Computed properties of Sr4Pd2LiCuAs4 (Imm2)

Sr4Pd2LiCuAs4 was derived from Sr2PdCuAs2 (P-6m2) by replacing 50% of the Cu by Li in an ordered pattern.

How was it computed?
r2SCAN: meta-GGA DFT (VASP), gave the structure
PBEsol: plane-wave DFT (GPAW), relaxed for itself
PET-OMat-S: machine-learned potential, relaxed for itself

Computing times, on virtual CPUs of a shared Intel Xeon server
Method | k-points | One run
r2SCAN (VASP) | 8×8×8 | not given
r2SCAN (GPAW) | 8×8×8 | 56 min on 8 CPUs
PBEsol (GPAW) | 8×8×8 | 21 min on 8 CPUs
PET-OMat-S | n/a | under 1 s on 1 CPU
One run is the wall time to compute the 12-atom cell from scratch, at fixed geometry with those k-points, plus any analysis of its bands, orbitals and charges, which differs between methods.

The density of states is a broadened average over interpolated bands, and can be 20% or more from the value at the Fermi level itself.

What does the calculation predict?
Method | Formation energy (eV/atom) | Volume per atom (Å³) | Bulk modulus (GPa) | Density of states within 0.4 eV of E_F (states/eV per atom)
r2SCAN | −1.080 | 23.41 | n/a | 0.37
PBEsol | −0.927 | 22.87 | n/a | 0.40
PET-OMat-S | −0.929 | 23.83 | 54 | n/a

It has no band gap in r2SCAN, and the states at the Fermi level are mainly Pd d and As p.

What is known of its stability?
At 0 K, PET-OMat-S finds no imaginary vibration in a supercell of 24 atoms. Its r2SCAN energy of mixing from Sr2PdCuAs2 and Sr2PdLiAs2 in the P-6m2 structure is +3 meV/atom.

Where are the atoms?
data_Sr4Pd2LiCuAs4
_symmetry_space_group_name_H-M 'Imm2'
_symmetry_Int_Tables_number 44
_cell_length_a 4.294
_cell_length_b 17.478
_cell_length_c 7.487
_cell_angle_alpha 90
_cell_angle_beta 90
_cell_angle_gamma 90
loop_
_atom_site_label
_atom_site_fract_x
_atom_site_fract_y
_atom_site_fract_z
Li1 0 0 0.3299
Cu1 0 0.5 0.3345
As1 0.5 0 0.1599
As2 0 0 0.6705
As3 0 0.2471 0.3342
Sr1 0 0.3745 0.0052
Sr2 0 0.1242 0.9963
Pd1 0 0.251 0.6669